Relaxed structures: WMoN2

One point defect at a time was put into WMoN2: N vacancy (next to 1 Mo and 3 W); Mo-on-W antisite; C interstitial. The perfect cell has 36 atoms. Its lattice was held, and the atoms relaxed.

A neutral N vacancy (next to 1 Mo and 3 W) in WMoN2 (P3m1), 36-atom cell, relaxed in LDA:
{"group": "R3m", "cell": {"a": 8.69, "c": 18.746}, "sites": [["Mo", "3a", 0, 0, 0.275], ["Mo", "3a", 0, 0, 0.6182], ["Mo", "3a", 0, 0, 0.9385], ["Mo", "18c", 0.0008, 0.3315, 0.6066], ["N", "3a", 0, 0, 0.0449], ["N", "3a", 0, 0, 0.3817], ["N", "9b", 0.2064, 0.1032, 0.5476], ["N", "9b", 0.2197, 0.1099, 0.8764], ["N", "9b", 0.2201, 0.11, 0.2115], ["N", "18c", 0.0012, 0.3301, 0.3786], ["W", "9b", 0.2159, 0.1079, 0.7708], ["W", "9b", 0.2216, 0.4432, 0.7739], ["W", "9b", 0.2217, 0.4434, 0.1094]]}

A neutral Mo-on-W antisite in WMoN2 (P3m1), 36-atom cell, relaxed in LDA:
{"group": "R3m", "cell": {"a": 8.69, "c": 18.746}, "sites": [["Mo", "3a", 0, 0, 0.6633], ["Mo", "9b", 0.1105, 0.5553, 0.8289], ["Mo", "9b", 0.111, 0.5555, 0.4952], ["Mo", "9b", 0.1111, 0.2222, 0.4962], ["N", "3a", 0, 0, 0.1015], ["N", "3a", 0, 0, 0.4347], ["N", "3a", 0, 0, 0.7683], ["N", "9b", 0.1086, 0.5543, 0.2679], ["N", "9b", 0.1107, 0.2214, 0.934], ["N", "9b", 0.1109, 0.2219, 0.2675], ["N", "18c", 0.0002, 0.3329, 0.4343], ["W", "3a", 0, 0, 0.3303], ["W", "3a", 0, 0, 0.9972], ["W", "18c", 0.0003, 0.3333, 0.9966]]}

A neutral C interstitial in WMoN2 (P3m1), 36-atom cell, relaxed in LDA:
37
Lattice="-4.345 -2.5086 6.2487 0 5.0172 6.2487 -4.345 2.5086 -6.2487" pbc="T T T"
Mo -4.473 0.869 -1.096
Mo -5.854 3.571 -1.132
Mo -4.569 5.796 -1.132
Mo -1.595 1.179 -1.01
Mo -7.222 0.827 -0.924
N -5.841 1.962 -0.013
Mo -3.251 3.552 0.06
N -3.189 1.531 0.243
N -4.941 4.528 0.965
W -5.681 1.521 1.891
W -6.996 4.172 1.938
W -5.66 6.485 1.938
W -8.606 1.626 2.074
W -2.727 1.593 2.134
W -4.148 4.07 2.876
N -1.275 0.585 3.22
N -7.114 0.765 3.173
N -5.787 3.023 3.2
N -4.061 6.012 3.2
N -4.209 0.81 3.266
N -2.554 3.15 3.562
C -6.757 0.559 4.443
Mo -4.713 0.795 5.238
Mo -5.884 3.443 5.153
Mo -2.941 3.373 5.515
N -3.132 1.564 6.23
N -7.514 4.081 6.236
N -1.47 4.442 6.23
N -4.331 -0.842 6.369
N -4.48 4.261 6.426
N -5.815 2 6.491
W -7.052 4.163 8.14
W -5.638 1.569 8.383
W -4.244 4.125 8.408
N -4.039 0.815 9.469
N -5.701 3.244 9.515
N -2.764 3.271 9.531
